Relaxed structures: VRuSb

In VRuSb, one Ru atom in 8 was replaced by Mn, Os or Ir. All runs used one cell of 24 atoms, in which the atoms and the lattice relaxed.

VRuSb (F-43m), relaxed in SCAN+rVV10 (VASP):
{"group": "F-43m", "cell": {"a": 5.969}, "sites": [["Ru", "4d", 0.25, 0.25, 0.75], ["Sb", "4b", 0, 0, 0.5], ["V", "4a", 0, 0, 0]]}

VRuSb (F-43m), relaxed in CAM-B3LYP (our DFT code):
{"group": "F-43m", "cell": {"a": 5.989}, "sites": [["Ru", "4d", 0.25, 0.25, 0.75], ["Sb", "4b", 0, 0, 0.5], ["V", "4a", 0, 0, 0]]}

VRuSb (F-43m), relaxed in HSE06 (VASP):
{"group": "F-43m", "cell": {"a": 5.973}, "sites": [["Ru", "4d", 0.25, 0.25, 0.75], ["Sb", "4b", 0, 0, 0.5], ["V", "4a", 0, 0, 0]]}

Mn substituting for Ru in VRuSb (F-43m), 1 in 8, spin-polarized, relaxed in r2SCAN (our DFT code) (doubtful):
{"group": "F-43m", "cell": {"a": 12.008}, "sites": [["Mn", "4d", 0.25, 0.25, 0.75], ["Ru", "4c", 0.25, 0.25, 0.25], ["Ru", "24f", 0, 0, 0.249], ["Sb", "16e", 0.1253, 0.1253, 0.3747], ["Sb", "16e", 0.1276, 0.1276, 0.8724], ["V", "16e", 0.1242, 0.1242, 0.1242], ["V", "16e", 0.1248, 0.1248, 0.6248]]}

Mn substituting for Ru in VRuSb (F-43m), 1 in 8, spin-polarized, relaxed in PBEsol (our DFT code):
{"group": "F-43m", "cell": {"a": 11.899}, "sites": [["Mn", "4d", 0.25, 0.25, 0.75], ["Ru", "4c", 0.25, 0.25, 0.25], ["Ru", "24f", 0, 0, 0.248], ["Sb", "16e", 0.1245, 0.1245, 0.3755], ["Sb", "16e", 0.1288, 0.1288, 0.8712], ["V", "16e", 0.124, 0.124, 0.124], ["V", "16e", 0.1276, 0.1276, 0.6276]]}

Mn substituting for Ru in VRuSb (F-43m), 1 in 8, spin-polarized, relaxed in SCAN+rVV10 (VASP) (doubtful):
{"group": "F-43m", "cell": {"a": 11.918}, "sites": [["Mn", "4d", 0.25, 0.25, 0.75], ["Ru", "4c", 0.25, 0.25, 0.25], ["Ru", "24f", 0, 0, 0.2491], ["Sb", "16e", 0.1253, 0.1253, 0.3747], ["Sb", "16e", 0.1281, 0.1281, 0.8719], ["V", "16e", 0.1241, 0.1241, 0.1241], ["V", "16e", 0.1252, 0.1252, 0.6252]]}

Os substituting for Ru in VRuSb (F-43m), 1 in 8, relaxed in r2SCAN (our DFT code):
{"group": "F-43m", "cell": {"a": 12.024}, "sites": [["Os", "4d", 0.25, 0.25, 0.75], ["Ru", "4c", 0.25, 0.25, 0.25], ["Ru", "24f", 0, 0, 0.2499], ["Sb", "16e", 0.1241, 0.1241, 0.8759], ["Sb", "16e", 0.1248, 0.1248, 0.3752], ["V", "16e", 0.1253, 0.1253, 0.1253], ["V", "16e", 0.1253, 0.1253, 0.6253]]}

Os substituting for Ru in VRuSb (F-43m), 1 in 8, relaxed in PBEsol (our DFT code):
{"group": "F-43m", "cell": {"a": 11.956}, "sites": [["Os", "4d", 0.25, 0.25, 0.75], ["Ru", "4c", 0.25, 0.25, 0.25], ["Ru", "24f", 0, 0, 0.2499], ["Sb", "16e", 0.124, 0.124, 0.876], ["Sb", "16e", 0.1248, 0.1248, 0.3752], ["V", "16e", 0.1252, 0.1252, 0.6252], ["V", "16e", 0.1253, 0.1253, 0.1253]]}

Os substituting for Ru in VRuSb (F-43m), 1 in 8, relaxed in SCAN+rVV10 (VASP):
{"group": "F-43m", "cell": {"a": 11.945}, "sites": [["Os", "4d", 0.25, 0.25, 0.75], ["Ru", "4c", 0.25, 0.25, 0.25], ["Ru", "24f", 0, 0, 0.2498], ["Sb", "16e", 0.1242, 0.1242, 0.8758], ["Sb", "16e", 0.1249, 0.1249, 0.3751], ["V", "16e", 0.1251, 0.1251, 0.1251], ["V", "16e", 0.1253, 0.1253, 0.6253]]}

Os substituting for Ru in VRuSb (F-43m), 1 in 8, relaxed in CAM-B3LYP (our DFT code):
{"group": "F-43m", "cell": {"a": 11.989}, "sites": [["Os", "4d", 0.25, 0.25, 0.75], ["Ru", "4c", 0.25, 0.25, 0.25], ["Ru", "24f", 0, 0, 0.2499], ["Sb", "16e", 0.1239, 0.1239, 0.8761], ["Sb", "16e", 0.1248, 0.1248, 0.3752], ["V", "16e", 0.1254, 0.1254, 0.1254], ["V", "16e", 0.1255, 0.1255, 0.6255]]}

Os substituting for Ru in VRuSb (F-43m), 1 in 8, relaxed in HSE06 (VASP):
{"group": "F-43m", "cell": {"a": 11.957}, "sites": [["Os", "4d", 0.25, 0.25, 0.75], ["Ru", "4c", 0.25, 0.25, 0.25], ["Ru", "24f", 0, 0, 0.2499], ["Sb", "16e", 0.124, 0.124, 0.876], ["Sb", "16e", 0.1248, 0.1248, 0.3752], ["V", "16e", 0.1253, 0.1253, 0.6253], ["V", "16e", 0.1254, 0.1254, 0.1254]]}

Ir substituting for Ru in VRuSb (F-43m), 1 in 8, spin-polarized, relaxed in r2SCAN (our DFT code):
{"group": "F-43m", "cell": {"a": 12.025}, "sites": [["Ir", "4d", 0.25, 0.25, 0.75], ["Ru", "4c", 0.25, 0.25, 0.25], ["Ru", "24f", 0, 0, 0.251], ["Sb", "16e", 0.1238, 0.1238, 0.8762], ["Sb", "16e", 0.1253, 0.1253, 0.3747], ["V", "16e", 0.1242, 0.1242, 0.6242], ["V", "16e", 0.1255, 0.1255, 0.1255]]}

Ir substituting for Ru in VRuSb (F-43m), 1 in 8, spin-polarized, relaxed in PBEsol (our DFT code):
{"group": "F-43m", "cell": {"a": 11.957}, "sites": [["Ir", "4d", 0.25, 0.25, 0.75], ["Ru", "4c", 0.25, 0.25, 0.25], ["Ru", "24f", 0, 0, 0.2509], ["Sb", "16e", 0.1237, 0.1237, 0.8763], ["Sb", "16e", 0.1253, 0.1253, 0.3747], ["V", "16e", 0.1242, 0.1242, 0.6242], ["V", "16e", 0.1255, 0.1255, 0.1255]]}

Ir substituting for Ru in VRuSb (F-43m), 1 in 8, spin-polarized, relaxed in SCAN+rVV10 (VASP):
{"group": "F-43m", "cell": {"a": 11.943}, "sites": [["Ir", "4d", 0.25, 0.25, 0.75], ["Ru", "4c", 0.25, 0.25, 0.25], ["Ru", "24f", 0, 0, 0.2506], ["Sb", "16e", 0.1241, 0.1241, 0.8759], ["Sb", "16e", 0.1253, 0.1253, 0.3747], ["V", "16e", 0.1246, 0.1246, 0.6246], ["V", "16e", 0.1253, 0.1253, 0.1253]]}
